Relaxed structures: NiGa2Se4

Biaxial strain was applied to NiGa2Se4 in the (001) plane. Positive strain is tensile. Indices refer to the conventional cell of the ordered crystal (I-42m). The atoms and the rest of the lattice relaxed, so that the only stress is the imposed one.

NiGa2Se4 (I-42m), -0.5% biaxial strain in the (001) plane, spin-polarized, relaxed in PBE (GPAW):
{"group": "I-42m", "cell": {"a": 5.427, "c": 11.523}, "sites": [["Ga", "4d", 0, 0.5, 0.25], ["Ni", "2b", 0, 0, 0.5], ["Se", "8i", 0.2447, 0.2447, 0.1162]]}

NiGa2Se4 (I-42m), +0.5% biaxial strain in the (001) plane, spin-polarized, relaxed in PBE (GPAW):
{"group": "I-42m", "cell": {"a": 5.481, "c": 11.409}, "sites": [["Ga", "4d", 0, 0.5, 0.25], ["Ni", "2b", 0, 0, 0.5], ["Se", "8i", 0.2457, 0.2457, 0.116]]}

NiGa2Se4 (I-42m), +1% biaxial strain in the (001) plane, spin-polarized, relaxed in PBE (GPAW):
{"group": "I-42m", "cell": {"a": 5.509, "c": 11.35}, "sites": [["Ga", "4d", 0, 0.5, 0.25], ["Ni", "2b", 0, 0, 0.5], ["Se", "8i", 0.2462, 0.2462, 0.1159]]}

NiGa2Se4 (I-42m), +1% biaxial strain in the (001) plane, other dimensions held, spin-polarized, relaxed in PBE (GPAW):
{"group": "I-42m", "cell": {"a": 5.509, "c": 11.466}, "sites": [["Ga", "4d", 0, 0.5, 0.25], ["Ni", "2b", 0, 0, 0.5], ["Se", "8i", 0.2479, 0.2479, 0.1169]]}
